Relaxed structures: Pb2SSe

One point defect at a time was put into Pb2SSe: S vacancy; Se vacancy; Se interstitial. The perfect cell has 28 atoms. Its lattice was held, and the atoms relaxed.

A neutral Se interstitial in Pb2SSe (R-3m), 28-atom cell, relaxed in PBE (VASP):
29
Lattice="-2.1518 -9.171 -2.1712 -8.6273 0.0002 -4.3614 6.5132 3.0569 -6.4564" pbc="T T T"
Pb -4.358 -5.968 -11.341
Se -1.959 -0.012 -9.785
S -1.985 -6.137 -9.654
Pb -2.143 -3.02 -9.602
Se -6.699 -6.178 -9.496
Se 2.346 -6.141 -9.365
Pb -4.245 0.021 -7.842
S -4.278 -3.157 -7.615
Pb 0.123 0.065 -7.569
Se 0.033 -3.084 -7.492
Pb 4.377 0.03 -7.489
Pb -4.28 -6.062 -7.426
Pb -0.045 -6.081 -7.397
S 4.279 -3.035 -7.327
Se -2.203 -0.032 -5.625
S -2.234 -6.104 -5.378
Pb -6.273 -3.051 -5.379
Pb -2.221 -3.081 -5.363
Se -6.426 -6.169 -5.344
Pb 2.198 -2.979 -5.29
S -5.321 -0.34 -5.318
S 2.069 -0.063 -5.348
Se -7.51 0.152 -5.309
Pb -0.128 0.045 -3.564
S -4.227 -3.156 -3.182
Se -0.08 -3.036 -3.179
Pb -0.16 -6.078 -3.05
Pb -4.213 -6.043 -3.107
Pb -4.139 0.039 -2.81
